Monoclinic Sb2O2S from first principles

The starting structure is a calculated one from the Alexandria database (agm003387444).

Structure relaxed by r2SCAN+D3(BJ) in our DFT code. Also run on that structure: the hybrid DD-RSH-CAM (VASP).

Computing times, on virtual CPUs of a shared AMD EPYC server
Method | k-points | One run
r2SCAN+D3(BJ) (our DFT code) | 5×7×3 | 46 s on 1 CPU
r2SCAN+D3(BJ) (VASP) | 5×7×3 | not given
SCAN+rVV10 (VASP) | 5×7×3 | not given
r2SCAN+D4 (our DFT code) | 5×7×3 | 31 s on 1 CPU
DD-RSH-CAM (VASP) | 3×4×2 | not given
One run is the wall time to compute the 10-atom cell from scratch, at fixed geometry with those k-points, plus any analysis of its bands, orbitals and charges, which differs between methods. One run of DD-RSH-CAM (VASP) leaves out the run for its permittivity.

Spin-orbit coupling is left out of the properties listed below, though the crystal holds Sb. The formation energy's elemental references include the S8 molecule. DD-RSH-CAM is a range-separated dielectric-dependent hybrid on PBE, with full exact exchange at short range and a share 1/ε∞ at long range. Its range is here the published mean, and isn't fitted. By the cell's electronic permittivity in r2SCAN, 1/ε∞ is 18.3%.

Band gap (eV): r2SCAN+D3(BJ) gives 2.44, DD-RSH-CAM gives 3.46
Formation energy (eV/atom): r2SCAN+D3(BJ) gives −0.965
Volume per atom (Å³): r2SCAN+D3(BJ) gives 21.26
Harmonic-mean electron mass (m_e): r2SCAN+D3(BJ) gives 0.844

In r2SCAN+D3(BJ) the gap is indirect; the conduction edge is mainly Sb p and S p. Local-orbital LDA in the program CP2K disagrees on the harmonic-mean electron mass, giving 0.433 m_e. rVV10 in our DFT code disagrees on the harmonic-mean electron mass, giving 0.512 m_e. The hybrid HSE06+D3(BJ) in our DFT code has no result, as it relaxes the crystal to another structure. The hybrid HSE06+D3(BJ) in the program VASP has no result, as it relaxes the crystal to another structure.

At 0 K, r2SCAN+D3(BJ) finds it unstable, with imaginary vibration at the zone centre (down to 85i cm⁻¹), though local-orbital LDA in the program CP2K finds no imaginary vibration at the zone centre.

The crystal is monoclinic (P21/m). Its primitive cell in fractional coordinates:
a, b, c = 5.672, 3.468, 11.003 Å; α, β, γ = 90°, 100.76°, 90°
O 0.1052 0.75 0.9357
O 0.8948 0.25 0.0643
O 0.2388 0.75 0.1887
O 0.7612 0.25 0.8113
S 0.7508 0.75 0.5661
S 0.2492 0.25 0.4339
Sb 0.0144 0.75 0.3113
Sb 0.9856 0.25 0.6887
Sb 0.7541 0.75 0.9361
Sb 0.2459 0.25 0.0639